Relaxed structures: LiBiTi2O6

A uniaxial stress strained LiBiTi2O6 along [100]. Positive strain is tensile. Indices refer to the conventional cell of the ordered crystal (Pmm2). The atoms and the rest of the lattice relaxed, so that the only stress is the imposed one.

LiBiTi2O6 (Pmm2), -1.2% uniaxial strain along [100], relaxed in PBE (VASP):
{"group": "Pmm2", "cell": {"a": 3.675, "b": 7.619, "c": 4.915}, "sites": [["Bi", "1b", 0, 0.5, 0.8585], ["Li", "1a", 0, 0, 0.636], ["O", "1c", 0.5, 0, 0.4675], ["O", "1d", 0.5, 0.5, 0.5697], ["O", "2g", 0, 0.2543, 0.5581], ["O", "2h", 0.5, 0.2953, 0.0691], ["Ti", "2h", 0.5, 0.2493, 0.4167]]}

LiBiTi2O6 (Pmm2), +1.2% uniaxial strain along [100], relaxed in PBE (VASP):
{"group": "Pm", "cell": {"a": 3.764, "b": 7.557, "c": 4.836, "beta": 90.01}, "sites": [["Bi", "1b", 0.0003, 0.5, 0.8561], ["Li", "1a", 0.0001, 0, 0.6403], ["O", "1a", 0.5, 0, 0.4832], ["O", "1b", 0.5, 0.5, 0.5735], ["O", "2c", 0, 0.2573, 0.5497], ["O", "2c", 0.4998, 0.2902, 0.0649], ["Ti", "2c", 0.5, 0.2494, 0.4186]]}

LiBiTi2O6 (Pmm2), +2.4% uniaxial strain along [100], relaxed in PBE (VASP):
{"group": "Pm", "cell": {"a": 3.809, "b": 7.527, "c": 4.795, "beta": 90.07}, "sites": [["Bi", "1b", 0.9985, 0.5, 0.1451], ["Li", "1a", 0.9997, 0, 0.3574], ["O", "1a", 0.5, 0, 0.5092], ["O", "1b", 0.5001, 0.5, 0.4248], ["O", "2c", 0.5008, 0.2876, 0.9373], ["O", "2c", 0, 0.2587, 0.4543], ["Ti", "2c", 0.5001, 0.2493, 0.5803]]}

LiBiTi2O6 (Pmm2), +2.4% uniaxial strain along [100], other dimensions held, relaxed in PBE (VASP):
{"group": "Pm", "cell": {"a": 3.809, "b": 7.588, "c": 4.876, "beta": 90.02}, "sites": [["Bi", "1b", 0.0006, 0.5, 0.8517], ["Li", "1a", 0.0001, 0, 0.6304], ["O", "1a", 0.5, 0, 0.4818], ["O", "1b", 0.5, 0.5, 0.5776], ["O", "2c", 0, 0.2584, 0.5483], ["O", "2c", 0.4997, 0.2919, 0.0707], ["Ti", "2c", 0.5, 0.2499, 0.4201]]}
